Relaxed structures: Hf3Ta2Ga3

One point defect at a time was put into Hf3Ta2Ga3: Ga vacancy; Ta-on-Ga antisite; Hf vacancy. The perfect cell has 48 atoms. Its lattice was held, and the atoms relaxed.

Hf3Ta2Ga3 (P-31m), relaxed in r2SCAN:
{"group": "P-31m", "cell": {"a": 7.878, "c": 5.432}, "sites": [["Ga", "6k", 0, 0.3959, 0.7503], ["Hf", "6k", 0, 0.2477, 0.2501], ["Ta", "2c", "1/3", "2/3", 0], ["Ta", "2d", "1/3", "2/3", 0.5]]}

Hf3Ta2Ga3 (P-31m), relaxed in PBEsol:
{"group": "P-31m", "cell": {"a": 7.83, "c": 5.395}, "sites": [["Ga", "6k", 0, 0.3966, 0.7503], ["Hf", "6k", 0, 0.2467, 0.2501], ["Ta", "2c", "1/3", "2/3", 0], ["Ta", "2d", "1/3", "2/3", 0.5]]}

A neutral Ga vacancy in Hf3Ta2Ga3 (P-31m), 48-atom cell, relaxed in r2SCAN:
47
Lattice="7.8785 0 5.432 -3.9392 6.823 5.432 -3.9392 -6.823 5.432" pbc="T T T"
Hf -0.972 -1.695 1.37
Hf -0.972 1.695 1.37
Ga -1.563 -2.706 4.1
Hf 0.971 -1.696 4.066
Hf -1.952 0 4.078
Ga 3.105 0 4.089
Hf 5.906 0 4.115
Hf 0.971 1.696 4.066
Ga -1.563 2.706 4.1
Ga -2.36 -4.132 6.785
Ga 1.558 -2.708 6.79
Hf -0.977 -1.7 6.783
Ga -3.131 0 6.779
Hf 1.958 0 6.783
Ga 4.761 0 6.806
Hf -0.977 1.7 6.783
Ga 1.558 2.708 6.79
Ga -2.36 4.132 6.785
Ta 0.03 -4.608 8.149
Ta 0.03 4.608 8.149
Ta -3.944 -2.289 8.152
Ta 3.933 -2.278 8.151
Ta -3.944 2.289 8.152
Ta 3.933 2.278 8.151
Ga 2.385 -4.132 9.508
Ga -1.545 -2.703 9.477
Hf -6.902 -1.683 9.52
Hf 0.985 -1.695 9.502
Ga -4.756 0 9.484
Hf -1.954 0 9.461
Ga 3.122 0 9.515
Hf -6.902 1.683 9.52
Hf 0.985 1.695 9.502
Ga -1.545 2.703 9.477
Ga 2.385 4.132 9.508
Ta -0.003 -4.545 10.858
Ta 3.926 -2.286 10.871
Ta -3.904 -2.219 10.855
Ta -3.904 2.219 10.855
Ta 3.926 2.286 10.871
Ta -0.003 4.545 10.858
Ga 1.523 -2.695 12.226
Hf -1.049 -1.654 12.212
Hf -5.822 0 12.224
Hf 1.945 0 12.228
Hf -1.049 1.654 12.212
Ga 1.523 2.695 12.226

A neutral Ga vacancy in Hf3Ta2Ga3 (P-31m), 48-atom cell, relaxed in PBEsol:
47
Lattice="7.8299 0 5.3952 -3.9149 6.7809 5.3952 -3.9149 -6.7809 5.3952" pbc="T T T"
Hf -0.963 -1.676 1.361
Hf -0.963 1.676 1.361
Hf 0.961 -1.678 4.038
Hf 0.961 1.678 4.038
Ga -1.556 -2.693 4.076
Hf -1.934 0 4.052
Ga 3.089 0 4.066
Hf 5.877 0 4.074
Ga -1.556 2.693 4.076
Ga -2.343 -4.102 6.739
Ga 1.549 -2.695 6.744
Hf -0.969 -1.681 6.739
Ga -3.12 0 6.737
Hf 1.941 0 6.736
Hf -0.969 1.681 6.739
Ga 1.549 2.695 6.744
Ga -2.343 4.102 6.739
Ga 4.726 0 6.756
Ta 0.029 -4.581 8.092
Ta -3.921 -2.278 8.098
Ta 3.909 -2.261 8.096
Ta -3.921 2.278 8.098
Ta 3.909 2.261 8.096
Ta 0.029 4.581 8.092
Ga 2.368 -4.1 9.442
Ga -1.537 -2.692 9.412
Hf 0.974 -1.677 9.438
Ga -4.724 0 9.411
Hf -1.936 0 9.407
Hf 0.974 1.677 9.438
Ga -1.537 2.692 9.412
Ga 2.368 4.1 9.442
Ga 3.107 0 9.452
Ta -0.003 -4.518 10.782
Ta 3.9 -2.272 10.799
Ta -3.881 -2.201 10.783
Ta -3.881 2.201 10.783
Ta 3.9 2.272 10.799
Ta -0.003 4.518 10.782
Ga 1.516 -2.685 12.144
Hf -1.039 -1.635 12.128
Hf -5.767 0 12.14
Hf 1.919 0 12.145
Hf -1.039 1.635 12.128
Ga 1.516 2.685 12.144
Hf 0.966 -1.666 14.851
Hf 0.966 1.666 14.851

A neutral Ta-on-Ga antisite in Hf3Ta2Ga3 (P-31m), 48-atom cell, relaxed in r2SCAN:
48
Lattice="7.8785 0 5.432 -3.9392 6.823 5.432 -3.9392 -6.823 5.432" pbc="T T T"
Hf 1.7 0 1.359
Ga 3.147 0 3.952
Hf -2.948 -5.109 4.089
Ga -1.566 -2.691 4.074
Hf 0.98 -1.708 4.069
Hf -1.926 0 4.062
Hf 0.98 1.708 4.069
Ga -1.566 2.691 4.074
Hf -2.948 5.109 4.089
Ta 0.014 -4.503 5.442
Ta 3.944 -2.255 5.425
Ta -3.941 -2.248 5.435
Ta -3.941 2.248 5.435
Ta 3.944 2.255 5.425
Ta 0.014 4.503 5.442
Hf 1.995 0 6.749
Hf -4.926 -5.098 6.803
Ga -2.39 -4.075 6.799
Ga 1.598 -2.691 6.785
Hf -0.952 -1.682 6.781
Ga -3.097 0 6.795
Ga 4.779 0 6.782
Hf -0.952 1.682 6.781
Ga 1.598 2.691 6.785
Ga -2.39 4.075 6.799
Hf -4.926 5.098 6.803
Ta 0.029 -4.504 8.139
Ta 3.948 -2.259 8.144
Ta 3.948 2.259 8.144
Ta 0.029 4.504 8.139
Ta -3.96 -2.248 8.155
Ta -3.96 2.248 8.155
Ga 2.402 -4.103 9.52
Ga -1.549 -2.699 9.496
Hf 0.99 -1.688 9.496
Hf -1.918 0 9.503
Ga 3.131 0 9.498
Hf 0.99 1.688 9.496
Ga -1.549 2.699 9.496
Ga 2.402 4.103 9.52
Ga -4.737 0 9.636
Ga 1.54 -2.692 12.214
Hf -0.992 -1.636 12.218
Ta -3.373 0 12.228
Hf -0.992 1.636 12.218
Ga 1.54 2.692 12.214
Hf 1.998 0 12.263
Hf -1.897 0 14.95

A neutral Ta-on-Ga antisite in Hf3Ta2Ga3 (P-31m), 48-atom cell, relaxed in PBEsol:
48
Lattice="7.8299 0 5.3952 -3.9149 6.7809 5.3952 -3.9149 -6.7809 5.3952" pbc="T T T"
Hf 1.677 0 1.351
Ga 3.132 0 3.934
Ga -1.559 -2.678 4.048
Hf 0.972 -1.69 4.041
Hf -1.907 0 4.032
Hf 0.972 1.69 4.041
Ga -1.559 2.678 4.048
Hf -2.932 -5.087 4.064
Hf -2.932 5.087 4.064
Ta 0.016 -4.476 5.404
Ta -3.917 -2.237 5.398
Ta 3.923 -2.24 5.388
Ta -3.917 2.237 5.398
Ta 3.923 2.24 5.388
Ta 0.016 4.476 5.404
Ga 1.591 -2.679 6.74
Hf -0.942 -1.662 6.735
Ga -3.087 0 6.748
Hf 1.975 0 6.704
Ga 4.745 0 6.734
Hf -0.942 1.662 6.735
Ga 1.591 2.679 6.74
Hf -4.893 -5.072 6.756
Ga -2.369 -4.046 6.753
Ga -2.369 4.046 6.753
Hf -4.893 5.072 6.756
Ta 0.031 -4.477 8.085
Ta -3.935 -2.236 8.1
Ta 3.925 -2.242 8.088
Ta -3.935 2.236 8.1
Ta 3.925 2.242 8.088
Ta 0.031 4.477 8.085
Ga -1.542 -2.686 9.432
Hf 0.981 -1.67 9.432
Hf -1.902 0 9.436
Ga 3.118 0 9.438
Hf 0.981 1.67 9.432
Ga -1.542 2.686 9.432
Ga 2.386 -4.074 9.451
Ga 2.386 4.074 9.451
Ga -4.702 0 9.562
Ga 1.532 -2.679 12.132
Hf -0.984 -1.622 12.135
Ta -3.365 0 12.143
Hf -0.984 1.622 12.135
Ga 1.532 2.679 12.132
Hf 1.972 0 12.181
Hf -1.884 0 14.85

A neutral Hf vacancy in Hf3Ta2Ga3 (P-31m), 48-atom cell, relaxed in r2SCAN:
47
Lattice="7.8785 0 5.432 -3.9392 6.823 5.432 -3.9392 -6.823 5.432" pbc="T T T"
Hf -0.986 -1.656 1.362
Hf -0.986 1.656 1.362
Ga -1.573 -2.716 4.083
Hf 0.951 -1.671 4.085
Hf -1.949 0 4.084
Ga 3.141 0 4.122
Hf 0.951 1.671 4.085
Ga -1.573 2.716 4.083
Ta -3.933 -2.313 5.439
Ta -3.933 2.313 5.439
Ga -2.343 -4.251 6.77
Ga 1.551 -2.718 6.784
Hf -0.99 -1.707 6.8
Ga -3.138 0 6.808
Hf 1.917 0 6.811
Ga 4.722 0 6.764
Hf -0.99 1.707 6.8
Ga 1.551 2.718 6.784
Ga -2.343 4.251 6.77
Ta -3.895 -2.334 8.137
Ta -3.895 2.334 8.137
Ta -0.008 -4.562 8.152
Ta 3.932 -2.26 8.153
Ta 3.932 2.26 8.153
Ta -0.008 4.562 8.152
Ga -4.725 0 9.424
Ga 2.378 -4.122 9.487
Ga -1.553 -2.713 9.52
Hf 0.975 -1.692 9.505
Hf -1.941 0 9.518
Ga 3.121 0 9.532
Hf 0.975 1.692 9.505
Ga -1.553 2.713 9.52
Ga 2.378 4.122 9.487
Ta -3.933 -2.238 10.843
Ta -3.933 2.238 10.843
Ta 0.014 -4.533 10.87
Ta 0.014 4.533 10.87
Ga 1.567 -2.712 12.244
Hf -0.973 -1.682 12.211
Ga -3.128 0 12.234
Hf 1.937 0 12.21
Hf -0.973 1.682 12.211
Ga 1.567 2.712 12.244
Hf 0.961 -1.658 14.931
Hf -1.942 0 14.919
Hf 0.961 1.658 14.931

A neutral Hf vacancy in Hf3Ta2Ga3 (P-31m), 48-atom cell, relaxed in PBEsol:
47
Lattice="7.8299 0 5.3952 -3.9149 6.7809 5.3952 -3.9149 -6.7809 5.3952" pbc="T T T"
Hf -0.981 -1.643 1.354
Hf -0.981 1.643 1.354
Ga -1.565 -2.701 4.05
Hf 0.941 -1.653 4.062
Hf -1.937 0 4.061
Ga 3.125 0 4.066
Hf 0.941 1.653 4.062
Ga -1.565 2.701 4.05
Ta -3.904 -2.303 5.405
Ta -3.904 2.303 5.405
Ga -2.322 -4.254 6.729
Ga 1.547 -2.697 6.739
Ga 4.688 0 6.72
Ga 1.547 2.697 6.739
Ga -2.322 4.254 6.729
Hf -0.985 -1.699 6.753
Ga -3.126 0 6.761
Hf 1.9 0 6.763
Hf -0.985 1.699 6.753
Ta 0.009 -4.52 8.096
Ta -3.869 -2.321 8.082
Ta 3.907 -2.246 8.1
Ta 3.907 2.246 8.1
Ta -3.869 2.321 8.082
Ta 0.009 4.52 8.096
Ga 2.364 -4.093 9.431
Hf 0.966 -1.673 9.439
Ga -4.689 0 9.38
Hf 0.966 1.673 9.439
Ga 2.364 4.093 9.431
Ga -1.54 -2.701 9.45
Hf -1.923 0 9.45
Ga 3.105 0 9.475
Ga -1.54 2.701 9.45
Ta 0.012 -4.509 10.796
Ta -3.896 -2.245 10.766
Ta -3.896 2.245 10.766
Ta 0.012 4.509 10.796
Hf -0.973 -1.666 12.128
Ga -3.146 0 12.144
Hf 1.913 0 12.133
Hf -0.973 1.666 12.128
Ga 1.555 -2.697 12.159
Ga 1.555 2.697 12.159
Hf 0.951 -1.642 14.828
Hf -1.929 0 14.815
Hf 0.951 1.642 14.828
